BaIr4In6 (I-42m)

The starting structure is a calculated one from the Alexandria database (agm002341525).

We optimised the atoms and lattice with plane-wave r2SCAN in our DFT code, keeping the symmetry. We then ran the hybrid HSE06 (our DFT code) on the result. For comparison we relaxed it with PBEsol (our DFT code) and the machine-learned potential PET-MAD-S 1.6.

Computing times, on virtual CPUs of a shared AMD EPYC server
Method | k-points | One run
r2SCAN (our DFT code) | 6×6×6 | 2.3 min on 1 CPU
r2SCAN (VASP) | 6×6×6 | not given
PBEsol (our DFT code) | 6×6×6 | 82 s on 1 CPU
r2SCAN+SOC (our DFT code) | 6×6×6 | 2.5 min on 2 CPUs
MS-PBEl (VASP) | 6×6×6 | not given
HSE06 (our DFT code) | 6×6×6 | 92 s on 12 CPUs
PET-MAD-S 1.6 | n/a | under 1 s on 1 CPU
One run is the wall time to compute the 11-atom cell from scratch, at fixed geometry with those k-points, plus any analysis of its bands, orbitals and charges, which differs between methods.

HSE06 tends to make a metal's bands too wide and its moments too large, so a GGA is often nearer to measurement. The density of states is a broadened average over interpolated bands, and can be 20% or more from the value at the Fermi level itself.

{"space_group": "I-42m (No. 121)", "abc_angstrom": [7.049, 7.049, 9.954], "angles": [90, 90, 90], "sites": [["In", "4c", 0, 0.5, 0], ["In", "8i", 0.1869, 0.1869, 0.2934], ["Ba", "2a", 0, 0, 0], ["Ir", "8i", 0.3395, 0.3395, 0.0795]]}

Property | Method and value
Formation energy (eV/atom) | r2SCAN gives −0.301, PBEsol gives −0.188, PET-MAD-S 1.6 gives −0.351
Volume per atom (Å³) | r2SCAN gives 22.48, PBEsol gives 22.07, PET-MAD-S 1.6 gives 22.63
Bulk modulus (GPa) | PBEsol gives 112, PET-MAD-S 1.6 gives 103
Density of states within 0.4 eV of E_F (states/eV per atom) | r2SCAN gives 0.62, HSE06 gives 0.50, PBEsol gives 0.67
Shear modulus (GPa) | PBEsol gives 34, PET-MAD-S 1.6 gives 45
Debye temperature from elasticity (K) | PBEsol gives 210, PET-MAD-S 1.6 gives 241
Highest phonon at Γ (cm⁻¹) | PBEsol gives 218, PET-MAD-S 1.6 gives 208

It has no band gap in r2SCAN, and the states at the Fermi level are mainly In p and Ir d. It has none in HSE06 either.

At 0 K, PBEsol finds no imaginary vibration at the zone centre.